Relaxed structures: FeCoSn2

In FeCoSn2, a fraction x of the Co atoms was replaced by Ni. Every composition used one cell of 12 atoms with 3 of these sites, and the atoms and the lattice relaxed.

FeCoSn2 (P6/mmm), spin-polarized, relaxed in PBE (Quantum ESPRESSO):
{"group": "P6/mmm", "cell": {"a": 5.295, "c": 8.733}, "sites": [["Co", "3g", 0, 0.5, 0.5], ["Fe", "3f", 0, 0.5, 0], ["Sn", "1a", 0, 0, 0], ["Sn", "1b", 0, 0, 0.5], ["Sn", "4h", "1/3", "2/3", 0.2585]]}
